Relaxed structures: GeSe2

Sheets with different numbers of (0001) layers were taken from layered GeSe2, stacked as in the bulk. Each sheet stands free in vacuum, and its atoms and in-plane lattice relaxed.

A sheet of GeSe2 (P-3m1), 1 layer, relaxed in PBE+D3(BJ) (VASP):
3
Lattice="3.5864 0 0 -1.7932 3.1059 0 0 0 16.0352" pbc="T T F"
Se 1.793 1.035 6.494
Ge 0 0 8.018
Se 0 2.071 9.541

A sheet of GeSe2 (P-3m1), 2 layers, relaxed in PBE+D3(BJ) (VASP):
6
Lattice="3.5937 0 0 -1.7969 3.1123 0 0 0 21.9786" pbc="T T F"
Se 1.797 1.037 6.493
Ge 0 0 8.013
Se 0 2.075 9.535
Se 1.797 1.037 12.444
Ge 0 0 13.966
Se 0 2.075 15.485

A sheet of GeSe2 (P-3m1), 3 layers, relaxed in PBE+D3(BJ) (VASP):
9
Lattice="3.5951 0 0 -1.7976 3.1134 0 0 0 27.9221" pbc="T T F"
Se 1.798 1.038 6.482
Ge 0 0 8.001
Se 0 2.076 9.522
Se 1.798 1.038 12.441
Ge 0 0 13.961
Se 0 2.076 15.481
Se 1.798 1.038 18.4
Ge 0 0 19.921
Se 0 2.076 21.44

A sheet of GeSe2 (P-3m1), 4 layers, relaxed in PBE+D3(BJ) (VASP):
12
Lattice="3.5948 0 0 -1.7974 3.1132 0 0 0 33.8656" pbc="T T F"
Se 1.797 1.038 6.439
Ge 0 0 7.958
Se 0 2.075 9.48
Se 1.797 1.038 12.406
Ge 0 0 13.927
Se 0 2.075 15.447
Se 1.797 1.038 18.419
Ge 0 0 19.938
Se 0 2.075 21.46
Se 1.797 1.038 24.385
Ge 0 0 25.907
Se 0 2.075 27.427
